Computed properties of Ti2Nb2CN3 (Pmmm)

The starting structure is that of TiN (Fm-3m), with 1/4 of the N replaced by C and 1/2 of the Ti replaced by Nb in one ordered arrangement.

Method
We optimised the atoms and lattice with plane-wave PBEsol in VASP, keeping the symmetry. For comparison we relaxed it with the machine-learned potential PET-OMAD-S.

Computing times, on virtual CPUs of a shared server
Method | k-points | One run
PBEsol (VASP) | 12×8×6 | 3.3 min on 2 CPUs
r2SCAN (VASP) | 12×8×6 | 6.2 min on 4 CPUs
PET-OMAD-S | n/a | under 1 s on 1 CPU
One run is the wall time to compute the 8-atom cell from scratch, at fixed geometry with those k-points, plus any analysis of its bands, orbitals and charges, which differs between methods.

The density of states is a broadened average over interpolated bands, and can be 20% or more from the value at the Fermi level itself. The formation energy's elemental references include diamond-cubic C. The k-mesh alone can make changes of about 3% in the density of states, so its trend here is hardly resolved.

Structure
data_Ti2Nb2CN3
_symmetry_space_group_name_H-M 'Pmmm'
_symmetry_Int_Tables_number 47
_cell_length_a 3.056
_cell_length_b 4.312
_cell_length_c 6.137
_cell_angle_alpha 90
_cell_angle_beta 90
_cell_angle_gamma 90
loop_
_atom_site_label
_atom_site_fract_x
_atom_site_fract_y
_atom_site_fract_z
C1 0.5 0 0.5
N1 0 0.5 0.249
N2 0.5 0 0
Ti1 0.5 0.5 0.5
Ti2 0.5 0.5 0
Nb1 0 0 0.2571

Properties
Formation energy (eV/atom): PBEsol gives −1.416, PET-OMAD-S gives −1.416
Volume per atom (Å³): PBEsol gives 10.11, PET-OMAD-S gives 10.13
Bulk modulus (GPa): PET-OMAD-S gives 277
Density of states at E_F (states/eV per atom): PBEsol gives 0.40

It has no band gap in PBEsol, and the states at the Fermi level are mainly Ti d and Nb d.

Stability
At 0 K, PET-OMAD-S finds it unstable, with imaginary vibration in a supercell of 32 atoms (down to 51i cm⁻¹).